Crystal record: Pt6Al7InSi (P1)

Pt6Al7InSi was derived from Pt6Ga8Si (R-3) by replacing Ga by In, then replacing 87.5% of the In by Al in an ordered pattern.

We optimised the atoms and lattice with plane-wave r2SCAN. For comparison we relaxed it with the hybrid HSE06 and the machine-learned potential MACE-MPA-0.

Computing times, on virtual CPUs of a shared AMD EPYC server
Method | k-points | One run
r2SCAN | 5×5×5 | 4.1 min on 1 CPU
HSE06 | 5×5×5 | 2.5 min on 6 CPUs
MACE-MPA-0 | n/a | under 1 s on 1 CPU
One run is the wall time to compute the 15-atom cell from scratch, at fixed geometry with those k-points, plus any analysis of its bands, orbitals and charges, which differs between methods.

HSE06 tends to make a metal's bands too wide and its moments too large, so a GGA is often nearer to measurement. The density of states is a broadened average over interpolated bands, and can be 20% or more from the value at the Fermi level itself.

Property | Method and value
Formation energy (eV/atom) | r2SCAN gives −0.936, HSE06 gives −1.018, MACE-MPA-0 gives −0.846
Volume per atom (Å³) | r2SCAN gives 16.28, HSE06 gives 16.23, MACE-MPA-0 gives 16.48
Bulk modulus (GPa) | r2SCAN gives 166, MACE-MPA-0 gives 151
Density of states within 0.4 eV of E_F (states/eV per atom) | r2SCAN gives 0.18, HSE06 gives 0.15

It has no band gap in r2SCAN. It has none in HSE06 either.

At 0 K, PBEsol in a DFT program finds no imaginary vibration at the zone centre. Its r2SCAN energy of mixing from Pt6In8Si and Pt6Al8Si in the R-3 structure is +20 meV/atom.

Triclinic, P1 (No. 1), with a = 6.753 Å, b = 6.761 Å, c = 6.766 Å, α = 65.5°, β = 65.3°, γ = 65.5°
Si (0.995, 0.995, 0.996)
Al (0.329, 0.334, 0.332), (0.666, 0.663, 0.662), (0.223, 0.535, 0.892), (0.778, 0.459, 0.117), (0.880, 0.229, 0.540), (0.548, 0.887, 0.214), (0.460, 0.115, 0.780)
In (0.117, 0.780, 0.464)
Pt (0.396, 0.724, 0.046), (0.617, 0.270, 0.941), (0.054, 0.368, 0.747), (0.941, 0.620, 0.267), (0.717, 0.070, 0.378), (0.279, 0.952, 0.625)